Orthorhombic Cd3MnS3Se from first principles

This crystal was modelled from Cd3ZnS3Se (Amm2; itself made from CdS by substitution) by replacing Zn by Mn.

How was it computed?
PBEsol: plane-wave DFT (VASP), gave the structure
HSE06: hybrid DFT (VASP), at the PBEsol geometry
MACE-MPA-0+D3(BJ): machine-learned potential, relaxed for itself

Computing times, on virtual CPUs of a shared Intel Xeon server
Method | k-points | One run
PBEsol (VASP) | 6×4×4 | 3.7 min on 2 CPUs
r2SCAN (VASP) | 6×4×4 | 4.1 min on 12 CPUs
r2SCANh (VASP) | 3×2×2 | 3.8 min on 8 CPUs
HSE06 (VASP) | 4×2×2 | 8.6 min on 16 CPUs
MACE-MPA-0+D3(BJ) | n/a | under 1 s on 1 CPU
One run is the wall time to compute the 8-atom cell from scratch, at fixed geometry with those k-points, plus any analysis of its bands, orbitals and charges, which differs between methods. Semilocal runs correct the energies, forces and stresses of HSE06 (VASP) for a coarse k-mesh, and a single run's time leaves them out.

The formation energy's elemental references include antiferromagnetic fcc Mn and the S8 molecule. Optical values are for the mean permittivity over polarisations, from direct transitions, broadened by 0.1 eV or more, and lack excitons, local fields and phonons. They have a k-mesh of their own (10×6×6), which can leave them a few per cent off. For HSE06 they come from the transitions of PBEsol, all moved by the difference between the direct gaps, which can jump by a few tenths of an eV where that gap changes its k-point or its bands. The onset of absorption is not the band gap. In tests on known crystals, it was typically 23% too low in PBEsol and 8% too low in r2SCAN, but 9% too high with the hybrid HSE06. Where d or f shells are partly filled, semilocal DFT can put their empty levels several eV too low, or make an insulator a metal, and the spectrum is then far off. The HSE06 k-mesh is coarse, which can put its gap about 0.05 eV off. The spins were started parallel, and another order may lie lower.

Where are the atoms?
The crystal is orthorhombic, Amm2 (No. 38), with a = 4.120 Å, b = 8.223 Å, c = 11.609 Å. Its sites are S 4d (0, 0.263, 0.1199), 2b (1/2, 0, 0.3851); Mn 2a (0, 0, 0.4985); Se 2b (1/2, 0, 0.8743); Cd 2a (0, 0, 0.0087), 4e (1/2, 0.240, 0.2467).

What does the calculation predict?
Property | Method and value
Band gap (eV) | PBEsol gives 0.48, HSE06 gives 1.90
Formation energy (eV/atom) | PBEsol gives −0.537, MACE-MPA-0+D3(BJ) gives −0.643
Spin moment per atom (μB) | PBEsol gives 0.62, HSE06 gives 0.62
Volume per atom (Å³) | PBEsol gives 24.58, MACE-MPA-0+D3(BJ) gives 25.01
Onset of strong absorption (10 per μm), in eV | PBEsol gives 2.43, HSE06 gives 3.43

In PBEsol the valence edge is mainly S p and Mn d; the conduction edge is mainly Cd s and S s. r2SCAN in the program VASP disagrees on the formation energy, giving −0.841 eV/atom.

What is known of its stability?
At 0 K, MACE-MPA-0+D3(BJ) finds no imaginary vibration in a supercell of 16 atoms.